Crystal record: ZnIn2S4 (P-42m)

ZnIn2S4 was built from ZnIn2Se4 (P-42m) by replacing Se by S.

We optimised the atoms and lattice with plane-wave PBEsol in VASP, keeping the symmetry. For comparison we relaxed it with the hybrid HSE06 (VASP), the machine-learned potential PET-OMat-S and r2SCAN (GPAW).

Computing times, on virtual CPUs of a shared Intel Xeon server
Method | k-points | One run
PBEsol (VASP) | 5×5×5 | not given
r2SCAN (GPAW) | 5×5×5 | 3.2 min on 2 CPUs
v2-sregTM (VASP) | 5×5×5 | not given
DD-RSH-CAM (VASP) | 3×3×3 | not given
HSE06 (VASP) | 3×3×3 | not given
PET-OMat-S | n/a | under 1 s on 1 CPU
One run is the wall time to compute the 7-atom cell from scratch, at fixed geometry with those k-points, plus any analysis of its bands, orbitals and charges, which differs between methods. One run of DD-RSH-CAM (VASP) leaves out the run for its permittivity. Semilocal runs correct the energies, forces and stresses of HSE06 (VASP) for a coarse k-mesh, and a single run's time leaves them out.

The formation energy's elemental references include the S8 molecule. The HSE06 k-mesh is coarse, which can put its gap about 0.05 eV off.

The crystal is tetragonal (P-42m). Its primitive cell in extended XYZ format, in Å:
7
Lattice="5.5254 0 0 0 5.5254 0 0 0 5.3595" pbc="T T T"
Zn 0 0 0
S 4.093 1.433 1.165
S 1.433 1.433 4.194
S 1.433 4.093 1.165
S 4.093 4.093 4.194
In 0 2.763 2.68
In 2.763 0 2.68

Zn has 4 S at 2.34 Å; In has 4 S at 2.47 Å.

Property | PBEsol | HSE06 | PET-OMat-S | r2SCAN
Band gap (eV) | 1.46 | 2.58 | n/a | 1.95
Formation energy (eV/atom) | −0.638 | −0.746 | −0.641 | −0.842
Volume per atom (Å³) | 23.38 | 24.29 | 24.75 | 23.96
Mean static permittivity | 10.2 | n/a | n/a | n/a
Bulk modulus (GPa) | 43 | n/a | 41 | 46
Harmonic-mean electron mass (m_e) | 0.176 | 0.209 | n/a | 0.204
Harmonic-mean hole mass (m_e) | 0.41 | 0.52 | n/a | 0.49
Mean electronic permittivity | 6.43 | n/a | n/a | n/a
Shear modulus (GPa) | 23 | n/a | 22 | 24
Debye temperature from elasticity (K) | 266 | n/a | 265 | 274

In PBEsol the gap is direct; the valence edge is mainly S p; the conduction edge is mainly In s, S s and S p.

A sample of this composition has been made, with a cell that fits Fd-3m (quoted by Brik et al., 2014).

At 0 K, PBEsol finds no imaginary vibration at the zone centre.